Relaxed structures: W2Se3Te

In a sheet of W2Se3Te, every W atom was replaced by Zr, Sn or Re. Each began in the structure of W2Se3Te, and the atoms and the in-plane lattice relaxed within its symmetry.

A sheet of Zr2Se3Te, held on the lattice of W2Se3Te, relaxed in PBE (VASP):
6
Lattice="3.38 0 0 0 5.8416 0 0 0 16.579" pbc="T T F"
Se 1.69 0.946 6.373
Se 0 3.881 6.363
Zr 0 1.953 8.091
Zr 1.69 4.85 8.166
Se 0 3.904 9.981
Te 1.69 0.982 10.349
